Monoclinic BaCu2Sn2 from first principles

This crystal was built from SrCu2Sn2 (C2/m) by replacing Sr by Ba.

How was it computed?
The geometry is from r2SCAN (500 eV cutoff) under symmetry constraints. Values from the hybrid HSE06, PBEsol and the hybrid HSEsol+SOC follow a separate relaxation.

Computing times, on virtual CPUs of a shared AMD EPYC server
Method | k-points | One run
r2SCAN | 9×9×8 | 2.1 min on 1 CPU
PBEsol | 9×9×8 | 78 s on 1 CPU
r2SCAN+SOC | 9×9×8 | 3.3 min on 2 CPUs
HSE06 | 7×7×7 | 77 s on 6 CPUs
HSEsol+SOC | 7×7×7 | 4.7 min on 16 CPUs
One run is the wall time to compute the 5-atom cell from scratch, at fixed geometry with those k-points, plus any analysis of its bands, orbitals and charges, which differs between methods.

HSE06 tends to make a metal's bands too wide and its moments too large, so a GGA is often nearer to measurement. HSEsol+SOC tends to make a metal's bands too wide and its moments too large, so a GGA is often nearer to measurement. HSEsol is HSE06's screened hybrid on PBEsol in place of PBE. The density of states is a broadened average over interpolated bands, and can be 20% or more from the value at the Fermi level itself.

Where are the atoms?
data_BaCu2Sn2
_symmetry_space_group_name_H-M 'C2/m'
_symmetry_Int_Tables_number 12
_cell_length_a 11.904
_cell_length_b 4.372
_cell_length_c 4.894
_cell_angle_alpha 90
_cell_angle_beta 107.08
_cell_angle_gamma 90
loop_
_atom_site_label
_atom_site_fract_x
_atom_site_fract_y
_atom_site_fract_z
Cu1 0.7421 0 0.1352
Ba1 0 0 0
Sn1 0.3414 0 0.4219

What does the calculation predict?
Property | Method and value
Formation energy (eV/atom) | r2SCAN gives −0.384, HSE06 gives −0.390, PBEsol gives −0.387
Volume per atom (Å³) | r2SCAN gives 24.35, HSE06 gives 24.69, PBEsol gives 23.21, HSEsol+SOC gives 23.61
Bulk modulus (GPa) | HSE06 gives 42, PBEsol gives 53
Density of states at E_F (states/eV per atom) | r2SCAN gives 0.42, HSE06 gives 0.35, PBEsol gives 0.49, HSEsol+SOC gives 0.35
Shear modulus (GPa) | HSE06 gives 30, PBEsol gives 31
Debye temperature from elasticity (K) | HSE06 gives 238, PBEsol gives 241
Highest phonon at Γ (cm⁻¹) | r2SCAN gives 204, HSE06 gives 204, PBEsol gives 202

It has no band gap in r2SCAN. It has none in HSE06 or HSEsol+SOC either.

What is known of its stability?
At 0 K, r2SCAN finds no imaginary vibration at the zone centre.